Crystal record: Ru3Fe3S8 (R-3m)

The starting structure is that of Fe3O4 (Fd-3m), with half of the Fe replaced by Ru and O replaced by S in one ordered arrangement.

Method
We optimised the atoms and lattice with plane-wave PBE in VASP, keeping the symmetry. We then ran r2SCAN+rVV10 (VASP) on the result. For comparison we relaxed it with the machine-learned potential MACE-MPA-0.

Computing times, on virtual CPUs of a shared server
Method | k-points | One run
PBE (VASP) | 6×6×6 | 3.4 min on 8 CPUs
r2SCAN+rVV10 (VASP) | 6×6×6 | 6.8 min on 12 CPUs
MACE-MPA-0 | n/a | under 1 s on 1 CPU
One run is the wall time to compute the 14-atom cell from scratch, at fixed geometry with those k-points, plus any analysis of its bands, orbitals and charges, which differs between methods.

A machine-learned potential finds that this structure, once disturbed, distorts and gains at least 51 meV per atom. The density of states is a broadened average over interpolated bands, and can be 20% or more from the value at the Fermi level itself. The formation energy's elemental references include the S8 molecule. The spins were started parallel, and another order may lie lower.

Structure
{"space_group": "R-3m (No. 166, hexagonal axes)", "abc_angstrom": [6.87, 6.87, 16.598], "angles": [90, 90, 120], "sites": [["S", "18h", 0.1735, 0.347, 0.0826], ["S", "6c", 0, 0, 0.2553], ["Fe", "6c", 0, 0, 0.1251], ["Fe", "3b", 0, 0, 0.5], ["Ru", "9e", 0, 0.5, 0]]}

Properties
Property | PBE | MACE-MPA-0 | r2SCAN+rVV10
Formation energy (eV/atom) | −0.297 | −0.295 | n/a
Spin moment per atom (μB) | 0.38 | n/a | 0.51
Volume per atom (Å³) | 16.15 | 15.75 | n/a
Bulk modulus (GPa) | n/a | 110 | n/a
Density of states within 0.4 eV of E_F (states/eV per atom) | 1.02 | n/a | 0.78

It has no band gap in PBE, and the states at the Fermi level are mainly Fe d and Ru d.

Stability
At 0 K, MACE-MPA-0 finds it unstable, with imaginary vibration at the zone centre (down to 165i cm⁻¹).